Relaxed structures: Sc2InN3

Films of Sc2InN3 with (10-10) faces were cut to different thicknesses. Each has the bulk's composition, and bare surfaces. Indices refer to the conventional cell of the ordered crystal (P-3m1). On the cubic axes of the simpler crystal in which In and Sc aren't told apart, (10-10) is of the type {211}. The in-plane lattice was held at the bulk's, and all atoms relaxed.

The (10-10) surface of Sc2InN3 (P-3m1), 5.6 Å film, relaxed in PBEsol (Quantum ESPRESSO):
12
Lattice="3.2165 0 0 0 7.7651 0 0 0 17.6502" pbc="T T F"
Sc 0 0.68 6.603
N 0 5.101 6.861
In 1.608 3.854 7.164
N 1.608 7.635 7.494
N 0 2.271 7.818
Sc 0 6.292 8.516
Sc 1.608 1.473 9.134
N 1.608 5.494 9.833
N 0 0.13 10.156
In 0 3.911 10.487
N 1.608 2.664 10.79
Sc 1.608 7.085 11.047

The (10-10) surface of Sc2InN3 (P-3m1), 8.4 Å film, relaxed in PBEsol (Quantum ESPRESSO):
18
Lattice="3.2165 0 0 0 7.7651 0 0 0 20.4403" pbc="T T F"
N 0 5.03 6.604
Sc 0 1.138 6.797
In 1.608 3.927 7.292
N 1.608 0.088 7.432
Sc 0 6.292 8.201
N 0 2.43 8.308
N 1.608 5.223 9.314
Sc 1.608 1.242 9.394
N 0 0 10.22
In 0 3.883 10.22
Sc 1.608 6.523 11.047
N 1.608 2.542 11.126
N 0 5.335 12.133
Sc 0 1.473 12.239
N 1.608 7.678 13.008
In 1.608 3.838 13.148
Sc 0 6.627 13.643
N 0 2.735 13.837

The (10-10) surface of Sc2InN3 (P-3m1), 11.2 Å film, relaxed in PBEsol (Quantum ESPRESSO):
24
Lattice="3.2165 0 0 0 7.7651 0 0 0 23.2304" pbc="T T F"
N 0 5.027 6.591
Sc 0 1.119 6.794
In 1.608 3.926 7.273
N 1.608 0.081 7.444
Sc 0 6.271 8.215
N 0 2.415 8.299
N 1.608 5.232 9.299
Sc 1.608 1.23 9.384
In 0 3.868 10.196
N 0 0.001 10.26
N 1.608 2.535 11.134
Sc 1.608 6.481 11.109
Sc 0 1.284 12.121
N 0 5.23 12.096
In 1.608 3.897 13.034
N 1.608 7.764 12.97
Sc 0 6.535 13.846
N 0 2.533 13.932
N 1.608 5.35 14.932
Sc 1.608 1.494 15.015
N 0 7.684 15.786
In 0 3.84 15.957
Sc 1.608 6.646 16.436
N 1.608 2.738 16.639
